Relaxed structures: Na2FeRuO6

In Na2FeRuO6, every O atom was replaced by S or Se. Each began in the structure of Na2FeRuO6, and the atoms and the lattice relaxed within its symmetry.

Na2FeRuO6 (R-3), spin-polarized, relaxed in PBEsol (VASP):
{"group": "R-3", "cell": {"a": 5.242, "c": 12.755}, "sites": [["Fe", "3b", 0, 0, 0.5], ["Na", "6c", 0, 0, 0.2505], ["O", "18f", 0.0021, 0.5696, 0.2489], ["Ru", "3a", 0, 0, 0]]}
